Relaxed structures: Al2CO

Films of Al2CO were cut with (010) or (100) faces. Each has the bulk's composition, and bare surfaces. Indices refer to the conventional cell of the ordered crystal (Ima2). On the cubic axes of the simpler crystal in which C and O aren't told apart, (010) is of the type {110} and (100) is of the type {110}. The in-plane lattice was held at the bulk's, and all atoms relaxed.

Al2CO (Ima2), relaxed in PBE (VASP):
{"group": "Ima2", "cell": {"a": 6.378, "b": 6.313, "c": 9.22}, "sites": [["Al", "4b", 0.25, 0.0077, 0.2394], ["Al", "4b", 0.25, 0.0084, 0.7547], ["Al", "8c", 0.0081, 0.2343, 0.9976], ["C", "4a", 0, 0, 0.8693], ["C", "4b", 0.25, 0.2433, 0.621], ["O", "4a", 0, 0, 0.3685], ["O", "4b", 0.25, 0.7453, 0.6227]]}

The (010) surface of Al2CO (Ima2), 7.8 Å film, relaxed in PBE (VASP):
40
Lattice="9.218 0 0 0 6.3807 0 0 0 19.4548" pbc="T T F"
C 8.462 4.786 6.434
C 2.796 4.786 6.569
O 0.697 1.595 6.677
O 3.305 1.595 6.727
Al 4.077 3.259 6.726
Al 0.496 3.397 6.662
Al 0.496 6.175 6.662
Al 4.077 6.312 6.726
Al 6.796 4.786 7.419
C 5.671 3.23 7.817
C 5.671 6.342 7.817
Al 2.118 1.595 8.206
Al 6.651 1.595 8.173
Al 2.294 4.786 8.449
O 1.202 3.293 8.526
O 1.202 6.279 8.526
Al 4.552 0.021 9.5
Al 4.552 3.169 9.5
C 7.98 1.595 9.673
O 3.597 4.786 9.687
C 3.371 1.595 9.782
O 8.206 4.786 9.767
Al 9.161 0.021 9.955
Al 9.161 3.169 9.955
O 5.811 3.293 10.928
O 5.811 6.279 10.928
Al 6.903 4.786 11.006
Al 6.727 1.595 11.249
Al 2.042 1.595 11.281
C 1.062 3.23 11.637
C 1.062 6.342 11.637
Al 2.187 4.786 12.036
O 7.914 1.595 12.728
Al 8.686 3.259 12.728
Al 8.686 6.312 12.728
O 5.306 1.595 12.778
Al 5.105 3.397 12.793
Al 5.105 6.175 12.793
C 7.405 4.786 12.886
C 3.853 4.786 13.021

The (100) surface of Al2CO (Ima2), 7.9 Å film, relaxed in PBE (VASP):
40
Lattice="6.313 0 0 0 9.218 0 0 0 19.433" pbc="T T F"
C 4.645 1.254 6.306
C 1.576 5.863 6.306
Al 3.175 0.189 6.737
Al 3.045 4.798 6.737
Al 6.168 0.215 6.75
Al 0.053 4.824 6.75
O 1.567 0.999 6.89
O 4.654 5.608 6.89
Al 4.731 2.246 8.033
Al 1.49 6.855 8.033
Al 1.508 2.35 8.131
O 3.092 3.441 8.113
C 6.261 3.442 8.092
Al 4.712 6.959 8.131
O 3.129 8.05 8.113
C 6.273 8.051 8.092
Al 6.178 0 9.631
Al 0.043 4.609 9.631
O 1.532 1.171 9.716
C 4.689 1.211 9.716
C 1.532 5.82 9.716
O 4.689 5.78 9.716
Al 3.199 0 9.802
Al 3.021 4.609 9.802
Al 1.556 2.35 11.302
C 3.116 3.442 11.341
O 6.285 3.441 11.32
Al 4.665 6.959 11.302
C 3.104 8.051 11.341
O 6.248 8.05 11.32
Al 4.646 2.246 11.4
Al 1.574 6.855 11.4
O 1.497 0.999 12.543
O 4.723 5.608 12.543
Al 3.209 0.215 12.683
Al 6.202 0.189 12.696
Al 0.019 4.798 12.696
Al 3.011 4.824 12.683
C 4.732 1.254 13.127
C 1.489 5.863 13.127
